Relaxed structures: CoNi2Cu2

Biaxial strain was applied to CoNi2Cu2 in the (10-10) plane. Positive strain is tensile. Indices refer to the conventional cell of the ordered crystal (R-3m). The atoms and the rest of the lattice relaxed, so that the only stress is the imposed one.

CoNi2Cu2 (R-3m), -0.5% biaxial strain in the (10-10) plane, spin-polarized, relaxed in PBEsol (VASP):
{"group": "C2/m", "cell": {"a": 4.297, "b": 2.459, "c": 10.2, "beta": 98.34}, "sites": [["Co", "2d", 0, 0.5, 0.5], ["Cu", "4i", 0.2009, 0.5, 0.1029], ["Ni", "4i", 0.1015, 0, 0.3055]]}
